Relaxed structures: Ba4MgIn

Films of Ba4MgIn were cut with (110) or (101) faces. Each has the bulk's composition, and bare surfaces. The in-plane lattice was held at the bulk's, and all atoms relaxed.

Ba4MgIn (P4/mmm), relaxed in r2SCAN+SOC:
{"group": "P4/mmm", "cell": {"a": 4.346, "c": 15.627}, "sites": [["Ba", "2g", 0, 0, 0.3745], ["Ba", "2h", 0.5, 0.5, 0.1362], ["In", "1d", 0.5, 0.5, 0.5], ["Mg", "1a", 0, 0, 0]]}

The (110) surface of Ba4MgIn (P4/mmm), 9.0 Å film, relaxed in r2SCAN+SOC:
18
Lattice="15.6263 0 0 0 6.1461 0 0 0 19.0201" pbc="T T F"
Ba 2.156 0 6.454
Ba 13.47 0 6.454
Ba 5.831 3.073 6.509
Ba 9.796 3.073 6.509
In 7.813 0 6.569
Mg 0 3.073 6.594
Mg 0 0 9.51
Ba 5.77 0 9.51
Ba 9.856 0 9.51
Ba 2.151 3.073 9.51
In 7.813 3.073 9.51
Ba 13.476 3.073 9.51
Mg 0 3.073 12.426
In 7.813 0 12.451
Ba 5.831 3.073 12.511
Ba 9.796 3.073 12.511
Ba 2.156 0 12.566
Ba 13.47 0 12.566
